Relaxed structures: W2SSe3

The amount of Cl in W2SSe3 was varied, by putting it in place of one Se atom (site 2 of 3) in cells of 24 and 12 atoms. In each cell the atoms and the lattice relaxed.

W2SSe3 (C2/m), relaxed in PBE+D3(BJ) (VASP):
{"group": "C2/m", "cell": {"a": 25.881, "b": 3.249, "c": 5.621, "beta": 102.02}, "sites": [["S", "4i", 0.0625, 0, 0.7366], ["Se", "4i", 0.0557, 0.5, 0.2308], ["Se", "4i", 0.1896, 0.5, 0.3583], ["Se", "4i", 0.1907, 0, 0.8604], ["W", "4i", 0.1228, 0.5, 0.9585], ["W", "4i", 0.1229, 0, 0.4643]]}

Cl substituting for Se (site 2 of 3) in W2SSe3 (C2/m), 8.33% Cl, relaxed in PBE+D3(BJ) (VASP):
24
Lattice="-1.1298 3.2328 5.4826 1.1302 3.2338 -5.4831 -12.9213 1.6159 0.1112" pbc="T T T"
S -0.768 3.235 -4.01
Se -7.294 3.234 -3.439
W -9.149 4.846 -2.849
W -2.647 3.234 -2.509
Se -4.503 4.85 -1.92
S -11.039 4.854 -1.363
Se -1.167 1.617 -1.235
Se -1.168 4.85 -1.239
Se -7.826 1.626 -0.704
Se -7.82 4.838 -0.702
W -9.705 3.236 -0.169
W -9.708 6.463 -0.156
W -3.217 1.616 0.264
W -3.215 4.85 0.264
Se -5.093 3.234 0.81
Se -5.093 6.466 0.81
Cl -11.704 3.234 1.348
Se -11.766 6.467 1.343
S -1.899 3.231 1.473
Se -8.419 3.231 2.028
W -10.279 4.853 2.627
W -3.778 3.233 2.974
Se -5.631 4.849 3.563
S -12.163 4.843 4.12

Cl substituting for Se (site 2 of 3) in W2SSe3 (C2/m), 16.7% Cl, spin-polarized, relaxed in PBE+D3(BJ) (VASP):
12
Lattice="0 3.2218 0 -1.1076 0 5.4621 13.0365 -1.6109 -0.034" pbc="T T T"
W 9.79 0 0.198
Se 7.909 1.611 0.744
Cl 1.102 1.611 1.253
S 11.11 1.611 1.401
Se 4.624 1.611 2.007
W 2.731 0 2.387
W 9.238 1.611 2.9
Se 7.385 0 3.491
S 0.886 0 4.023
Se 10.732 0 4.162
Se 3.952 0 4.635
W 2.115 1.611 5.366
